Crystal record: Hf2WCrN2 (P4mm)

Hf2WCrN2 was built from Nb2WCrN2 (P4mm; itself made from NbCrN by substitution) by replacing Nb by Hf.

How was it computed?
VASP relaxed the cell in PBE, with PBE PAW potentials (N, Cr_pv, Hf_pv, W_sv), a 520 eV cutoff, Gaussian smearing of 0.1 eV. A copy was also relaxed with the machine-learned potential PET-OMat-S and r2SCAN (our DFT code).

Computing times, on virtual CPUs of a shared Intel Xeon (Granite Rapids) server
Method | k-points | One run
PBE (VASP) | 13×13×5 | not given
r2SCAN (our DFT code) | 13×13×5 | 49 s on 1 CPU
PET-OMat-S | n/a | under 1 s on 1 CPU
One run is the wall time to compute the 6-atom cell from scratch, at fixed geometry with those k-points, plus any analysis of its bands, orbitals and charges, which differs between methods.

The density of states is a broadened average over interpolated bands, and can be 20% or more from the value at the Fermi level itself. The properties listed below are for a state with no moment on Cr.

Where are the atoms?
data_Hf2WCrN2
_symmetry_space_group_name_H-M 'P4mm'
_symmetry_Int_Tables_number 99
_cell_length_a 3.157
_cell_length_b 3.157
_cell_length_c 7.59
_cell_angle_alpha 90
_cell_angle_beta 90
_cell_angle_gamma 90
loop_
_atom_site_label
_atom_site_fract_x
_atom_site_fract_y
_atom_site_fract_z
N1 0 0 0.8663
N2 0.5 0.5 0.1403
Cr1 0.5 0.5 0.4133
Hf1 0.5 0.5 0.8404
Hf2 0 0 0.1645
W1 0 0 0.5753

What is known of its stability?
At 0 K, PET-OMat-S finds no imaginary vibration in a supercell of 24 atoms.

What does the calculation predict?
Property | Method and value
Formation energy (eV/atom) | PBE gives −1.135, PET-OMat-S gives −1.144, r2SCAN gives −1.195
Volume per atom (Å³) | PBE gives 12.61, PET-OMat-S gives 12.63, r2SCAN gives 12.49
Bulk modulus (GPa) | PET-OMat-S gives 256
Density of states at E_F (states/eV per atom) | PBE gives 0.46, r2SCAN gives 0.38

It has no band gap in PBE, and the states at the Fermi level are mainly Cr d, Hf d and W d.